Relaxed structures: SrCaTiMnO6

Biaxial strain was applied to SrCaTiMnO6 in the (001) plane. Positive strain is tensile. Indices refer to the conventional cell of the ordered crystal (Pmmm). On the tetragonal axes of the simpler crystal in which Ca and Sr aren't told apart, (001) is of the type {100}. The atoms and the rest of the lattice relaxed, so that the only stress is the imposed one.

SrCaTiMnO6 (Pmmm), -1.5% biaxial strain in the (001) plane, spin-polarized, relaxed in PBEsol (Quantum ESPRESSO):
{"group": "Pmmm", "cell": {"a": 3.768, "b": 5.28, "c": 5.428}, "sites": [["Ca", "1e", 0, 0.5, 0], ["Mn", "1h", 0.5, 0.5, 0.5], ["O", "1a", 0, 0, 0], ["O", "1g", 0, 0.5, 0.5], ["O", "4v", 0.5, 0.2573, 0.2514], ["Sr", "1c", 0, 0, 0.5], ["Ti", "1b", 0.5, 0, 0]]}

SrCaTiMnO6 (Pmmm), -0.75% biaxial strain in the (001) plane, spin-polarized, relaxed in PBEsol (Quantum ESPRESSO):
{"group": "Pmmm", "cell": {"a": 3.796, "b": 5.32, "c": 5.4}, "sites": [["Ca", "1e", 0, 0.5, 0], ["Mn", "1h", 0.5, 0.5, 0.5], ["O", "1a", 0, 0, 0], ["O", "1g", 0, 0.5, 0.5], ["O", "4v", 0.5, 0.2571, 0.2515], ["Sr", "1c", 0, 0, 0.5], ["Ti", "1b", 0.5, 0, 0]]}

SrCaTiMnO6 (Pmmm), +0.75% biaxial strain in the (001) plane, spin-polarized, relaxed in PBEsol (Quantum ESPRESSO):
{"group": "Pmmm", "cell": {"a": 3.854, "b": 5.347, "c": 5.401}, "sites": [["Ca", "1c", 0, 0, 0.5], ["Mn", "1h", 0.5, 0.5, 0.5], ["O", "1a", 0, 0, 0], ["O", "1g", 0, 0.5, 0.5], ["O", "4v", 0.5, 0.2517, 0.2569], ["Sr", "1e", 0, 0.5, 0], ["Ti", "1b", 0.5, 0, 0]]}

SrCaTiMnO6 (Pmmm), +1.5% biaxial strain in the (001) plane, spin-polarized, relaxed in PBEsol (Quantum ESPRESSO):
{"group": "Pmmm", "cell": {"a": 3.882, "b": 5.322, "c": 5.441}, "sites": [["Ca", "1c", 0, 0, 0.5], ["Mn", "1h", 0.5, 0.5, 0.5], ["O", "1a", 0, 0, 0], ["O", "1g", 0, 0.5, 0.5], ["O", "4v", 0.5, 0.2518, 0.2567], ["Sr", "1e", 0, 0.5, 0], ["Ti", "1b", 0.5, 0, 0]]}

SrCaTiMnO6 (Pmmm), +1.5% biaxial strain in the (001) plane, other dimensions held, spin-polarized, relaxed in PBEsol (Quantum ESPRESSO):
{"group": "Pmmm", "cell": {"a": 3.882, "b": 5.373, "c": 5.441}, "sites": [["Ca", "1c", 0, 0, 0.5], ["Mn", "1h", 0.5, 0.5, 0.5], ["O", "1a", 0, 0, 0], ["O", "1g", 0, 0.5, 0.5], ["O", "4v", 0.5, 0.2518, 0.2567], ["Sr", "1e", 0, 0.5, 0], ["Ti", "1b", 0.5, 0, 0]]}
